Relaxed structures: C5H4N2O3S2

Hydrostatic pressure was applied to C5H4N2O3S2. The atoms and the lattice relaxed at each pressure.

C5H4N2O3S2 (P-1), relaxed in HSE06+D3 (VASP):
{"group": "P-1", "cell": {"a": 5.801, "b": 7.391, "c": 9.149, "alpha": 104.6, "beta": 99.09, "gamma": 104.67}, "sites": [["C", "2i", 0.0028, 0.2698, 0.6399], ["C", "2i", 0.0162, 0.5376, 0.2675], ["C", "2i", 0.1069, 0.6542, 0.7552], ["C", "2i", 0.2292, 0.3399, 0.0848], ["C", "2i", 0.3202, 0.7423, 0.6952], ["H", "2i", 0.1732, 0.1341, 0.4918], ["H", "2i", 0.2836, 0.3954, 0.5554], ["H", "2i", 0.3709, 0.0272, 0.8336], ["H", "2i", 0.4359, 0.0013, 0.2908], ["N", "2i", 0.1678, 0.2663, 0.557], ["N", "2i", 0.4206, 0.9369, 0.7501], ["O", "2i", 0.1481, 0.8814, 0.3547], ["O", "2i", 0.3574, 0.2867, 0], ["O", "2i", 0.4, 0.641, 0.5987], ["S", "2i", 0.0015, 0.1769, 0.1323], ["S", "2i", 0.2538, 0.5829, 0.1758]]}

C5H4N2O3S2 (P-1), relaxed in r2SCAN+rVV10 (our DFT code):
{"group": "P-1", "cell": {"a": 5.725, "b": 7.316, "c": 8.927, "alpha": 103.1, "beta": 101.46, "gamma": 103.97}, "sites": [["C", "2i", 0.0043, 0.2693, 0.6411], ["C", "2i", 0.014, 0.5383, 0.2664], ["C", "2i", 0.1099, 0.6548, 0.7561], ["C", "2i", 0.2295, 0.3404, 0.0824], ["C", "2i", 0.3233, 0.7435, 0.6956], ["H", "2i", 0.1739, 0.1336, 0.4923], ["H", "2i", 0.2862, 0.3962, 0.5555], ["H", "2i", 0.3738, 0.0293, 0.8337], ["H", "2i", 0.4323, 0.9984, 0.2914], ["N", "2i", 0.1697, 0.2665, 0.5574], ["N", "2i", 0.4234, 0.9395, 0.7498], ["O", "2i", 0.1462, 0.8834, 0.354], ["O", "2i", 0.3573, 0.2888, 0.9974], ["O", "2i", 0.404, 0.6434, 0.599], ["S", "2i", 0.0008, 0.8252, 0.8685], ["S", "2i", 0.2553, 0.5859, 0.1755]]}

C5H4N2O3S2 (P-1), at 1 GPa, relaxed in HSE06+D3 (VASP):
{"group": "P-1", "cell": {"a": 5.73, "b": 7.288, "c": 8.852, "alpha": 103.48, "beta": 100.8, "gamma": 104.3}, "sites": [["C", "2i", 0.0041, 0.2687, 0.6412], ["C", "2i", 0.0149, 0.5381, 0.2656], ["C", "2i", 0.1102, 0.6552, 0.758], ["C", "2i", 0.2279, 0.34, 0.081], ["C", "2i", 0.3242, 0.7448, 0.6973], ["H", "2i", 0.1764, 0.1325, 0.4923], ["H", "2i", 0.2882, 0.396, 0.5569], ["H", "2i", 0.3709, 0.0321, 0.8342], ["H", "2i", 0.4327, 0.9963, 0.2906], ["N", "2i", 0.1713, 0.2656, 0.5584], ["N", "2i", 0.4228, 0.9411, 0.7511], ["O", "2i", 0.1492, 0.8843, 0.3543], ["O", "2i", 0.3563, 0.2869, 0.9946], ["O", "2i", 0.4055, 0.6431, 0.6004], ["S", "2i", 0.0029, 0.8248, 0.8722], ["S", "2i", 0.2555, 0.5846, 0.1746]]}

C5H4N2O3S2 (P-1), at 1 GPa, relaxed in rVV10 (our DFT code):
{"group": "P-1", "cell": {"a": 5.731, "b": 7.281, "c": 8.755, "alpha": 102.5, "beta": 101.99, "gamma": 103.88}, "sites": [["C", "2i", 0.006, 0.2688, 0.6428], ["C", "2i", 0.0144, 0.5384, 0.2653], ["C", "2i", 0.1098, 0.6559, 0.7566], ["C", "2i", 0.2316, 0.3395, 0.0794], ["C", "2i", 0.3248, 0.746, 0.6966], ["H", "2i", 0.179, 0.1305, 0.4938], ["H", "2i", 0.2932, 0.3956, 0.5578], ["H", "2i", 0.3728, 0.0348, 0.8346], ["H", "2i", 0.4289, 0.9933, 0.2908], ["N", "2i", 0.1757, 0.265, 0.5605], ["N", "2i", 0.4254, 0.9436, 0.751], ["O", "2i", 0.1481, 0.8864, 0.3536], ["O", "2i", 0.3593, 0.2868, 0.9919], ["O", "2i", 0.4081, 0.6447, 0.5991], ["S", "2i", 0.0019, 0.172, 0.131], ["S", "2i", 0.2585, 0.5871, 0.1738]]}

C5H4N2O3S2 (P-1), at 1 GPa, relaxed in r2SCAN+rVV10 (our DFT code):
{"group": "P-1", "cell": {"a": 5.679, "b": 7.242, "c": 8.706, "alpha": 102.41, "beta": 102.55, "gamma": 103.77}, "sites": [["C", "2i", 0.005, 0.2688, 0.6416], ["C", "2i", 0.0136, 0.5382, 0.2654], ["C", "2i", 0.1122, 0.656, 0.7582], ["C", "2i", 0.2289, 0.3399, 0.0796], ["C", "2i", 0.3259, 0.746, 0.697], ["H", "2i", 0.1764, 0.1324, 0.4922], ["H", "2i", 0.2895, 0.3969, 0.5565], ["H", "2i", 0.3734, 0.0338, 0.8344], ["H", "2i", 0.4303, 0.994, 0.2913], ["N", "2i", 0.1723, 0.2661, 0.5582], ["N", "2i", 0.425, 0.9432, 0.7507], ["O", "2i", 0.1473, 0.8851, 0.354], ["O", "2i", 0.3565, 0.2879, 0.993], ["O", "2i", 0.4078, 0.6453, 0.5998], ["S", "2i", 0.0036, 0.8269, 0.8718], ["S", "2i", 0.2574, 0.5866, 0.1751]]}

C5H4N2O3S2 (P-1), at 2 GPa, relaxed in HSE06+D3 (VASP):
{"group": "P-1", "cell": {"a": 5.666, "b": 7.218, "c": 8.686, "alpha": 102.85, "beta": 101.92, "gamma": 103.98}, "sites": [["C", "2i", 0.0045, 0.268, 0.6415], ["C", "2i", 0.0144, 0.5383, 0.2647], ["C", "2i", 0.1117, 0.6558, 0.7592], ["C", "2i", 0.2276, 0.3396, 0.079], ["C", "2i", 0.3259, 0.7464, 0.6978], ["H", "2i", 0.1784, 0.1313, 0.492], ["H", "2i", 0.2906, 0.3965, 0.5573], ["H", "2i", 0.3712, 0.0353, 0.8347], ["H", "2i", 0.4312, 0.9929, 0.2911], ["N", "2i", 0.1731, 0.2651, 0.5587], ["N", "2i", 0.4239, 0.9438, 0.7512], ["O", "2i", 0.1497, 0.8862, 0.3542], ["O", "2i", 0.3562, 0.2864, 0.9915], ["O", "2i", 0.4081, 0.6443, 0.6002], ["S", "2i", 0.0052, 0.8262, 0.8749], ["S", "2i", 0.2574, 0.5852, 0.1741]]}

C5H4N2O3S2 (P-1), at 2 GPa, relaxed in r2SCAN+D3(BJ) (our DFT code):
{"group": "P-1", "cell": {"a": 5.644, "b": 7.193, "c": 8.6, "alpha": 102.12, "beta": 103.06, "gamma": 103.71}, "sites": [["C", "2i", 0.0054, 0.2683, 0.6417], ["C", "2i", 0.0135, 0.5383, 0.265], ["C", "2i", 0.1136, 0.6567, 0.7589], ["C", "2i", 0.228, 0.3391, 0.0781], ["C", "2i", 0.3277, 0.7474, 0.6975], ["H", "2i", 0.1776, 0.1316, 0.4919], ["H", "2i", 0.2911, 0.3973, 0.5567], ["H", "2i", 0.3738, 0.0363, 0.8348], ["H", "2i", 0.4283, 0.9914, 0.2909], ["N", "2i", 0.1737, 0.2658, 0.5584], ["N", "2i", 0.4266, 0.9454, 0.7513], ["O", "2i", 0.1477, 0.8867, 0.3541], ["O", "2i", 0.356, 0.2872, 0.9908], ["O", "2i", 0.4102, 0.6466, 0.5997], ["S", "2i", 0.006, 0.8284, 0.8738], ["S", "2i", 0.2588, 0.5865, 0.175]]}

C5H4N2O3S2 (P-1), at 2 GPa, relaxed in r2SCAN+rVV10 (our DFT code):
{"group": "P-1", "cell": {"a": 5.631, "b": 7.182, "c": 8.574, "alpha": 101.92, "beta": 103.36, "gamma": 103.53}, "sites": [["C", "2i", 0.0057, 0.2682, 0.6418], ["C", "2i", 0.0134, 0.5384, 0.2649], ["C", "2i", 0.1137, 0.6567, 0.7592], ["C", "2i", 0.2285, 0.3397, 0.078], ["C", "2i", 0.3276, 0.7474, 0.6973], ["H", "2i", 0.1781, 0.1312, 0.4919], ["H", "2i", 0.2917, 0.3973, 0.5565], ["H", "2i", 0.3735, 0.0365, 0.8347], ["H", "2i", 0.4287, 0.9912, 0.2917], ["N", "2i", 0.1741, 0.2657, 0.5584], ["N", "2i", 0.426, 0.9455, 0.7507], ["O", "2i", 0.1476, 0.8869, 0.354], ["O", "2i", 0.3566, 0.2878, 0.9904], ["O", "2i", 0.4102, 0.6464, 0.5994], ["S", "2i", 0.0053, 0.8283, 0.8738], ["S", "2i", 0.2589, 0.5871, 0.175]]}

C5H4N2O3S2 (P-1), at 4 GPa, relaxed in HSE06+D3 (VASP):
{"group": "P-1", "cell": {"a": 5.573, "b": 7.108, "c": 8.476, "alpha": 101.98, "beta": 103.41, "gamma": 103.52}, "sites": [["C", "2i", 0.0054, 0.2672, 0.6419], ["C", "2i", 0.0144, 0.5383, 0.2639], ["C", "2i", 0.1134, 0.6574, 0.7605], ["C", "2i", 0.2281, 0.3388, 0.0769], ["C", "2i", 0.3282, 0.7495, 0.6983], ["H", "2i", 0.1806, 0.1295, 0.491], ["H", "2i", 0.2935, 0.3976, 0.557], ["H", "2i", 0.3721, 0.0404, 0.8361], ["H", "2i", 0.4286, 0.9872, 0.2915], ["N", "2i", 0.1754, 0.2646, 0.5586], ["N", "2i", 0.4254, 0.9485, 0.7516], ["O", "2i", 0.1504, 0.889, 0.3538], ["O", "2i", 0.3577, 0.2855, 0.988], ["O", "2i", 0.4111, 0.647, 0.5993], ["S", "2i", 0.0068, 0.8289, 0.8772], ["S", "2i", 0.2604, 0.586, 0.1738]]}

C5H4N2O3S2 (P-1), at 4 GPa, relaxed in r2SCAN+rVV10 (our DFT code):
{"group": "P-1", "cell": {"a": 5.553, "b": 7.087, "c": 8.383, "alpha": 101.2, "beta": 104.59, "gamma": 103.19}, "sites": [["C", "2i", 0.0066, 0.2676, 0.642], ["C", "2i", 0.0132, 0.5384, 0.2644], ["C", "2i", 0.1157, 0.6581, 0.7604], ["C", "2i", 0.2285, 0.3387, 0.0759], ["C", "2i", 0.3298, 0.7503, 0.6977], ["H", "2i", 0.1803, 0.1295, 0.4908], ["H", "2i", 0.2941, 0.3983, 0.5559], ["H", "2i", 0.3742, 0.0415, 0.8358], ["H", "2i", 0.4264, 0.9858, 0.2922], ["N", "2i", 0.1763, 0.2652, 0.5581], ["N", "2i", 0.4273, 0.95, 0.751], ["O", "2i", 0.1481, 0.8892, 0.3538], ["O", "2i", 0.3576, 0.2868, 0.9871], ["O", "2i", 0.4134, 0.649, 0.5986], ["S", "2i", 0.0076, 0.8308, 0.8764], ["S", "2i", 0.262, 0.5877, 0.1753]]}
